Tetragonal FeBiAsS from first principles

The starting structure is that of LaFeAsO (P4/nmm), with La replaced by Bi and O replaced by S.

Structure relaxed by PBE in the program VASP. Also run on that structure: r2SCAN (VASP) and LDA (GPAW). Relaxed separately: the machine-learned potential SevenNet-l3i5.

Computing times, on virtual CPUs of a shared server
Method | k-points | One run
PBE (VASP) | 8×8×4 | not given
LDA (GPAW) | 8×8×4 | 12 min on 4 CPUs
r2SCAN (VASP) | 8×8×4 | not given
SevenNet-l3i5 | n/a | under 1 s on 1 CPU
One run is the wall time to compute the 8-atom cell from scratch, at fixed geometry with those k-points, plus any analysis of its bands, orbitals and charges, which differs between methods.

A machine-learned potential finds that this structure, once disturbed, distorts and gains at least 202 meV per atom. The density of states is a broadened average over interpolated bands, and can be 20% or more from the value at the Fermi level itself. The formation energy's elemental references include the S8 molecule. Bulk FeBiAsS was computed with parallel spins. At its relaxed geometry under PBE, the lower of two antiparallel starts ends within 15 meV per magnetic atom, so the true order is left open.

Property | PBE | SevenNet-l3i5 | r2SCAN | LDA
Formation energy (eV/atom) | 0.104 | 0.102 | n/a | n/a
Spin moment per atom (μB) | 0.49 | n/a | 0.63 | 0.43
Volume per atom (Å³) | 21.43 | 18.08 | n/a | n/a
Density of states at E_F (states/eV per atom) | 0.56 | n/a | 0.41 | 0.69

It has no band gap in PBE, and the states at the Fermi level are mainly Fe d.

At 0 K, SevenNet-l3i5 finds it unstable against strain. In PBE it is unstable against its elements.

The crystal is tetragonal (P4/nmm). Its primitive cell in fractional coordinates:
a, b, c = 4.516, 4.516, 8.409 Å; α, β, γ = 90°, 90°, 90°
S 0 0 0
S 0.5 0.5 0
Fe 0 0 0.5
Fe 0.5 0.5 0.5
As 0.5 0 0.6048
As 0 0.5 0.3952
Bi 0.5 0 0.1892
Bi 0 0.5 0.8108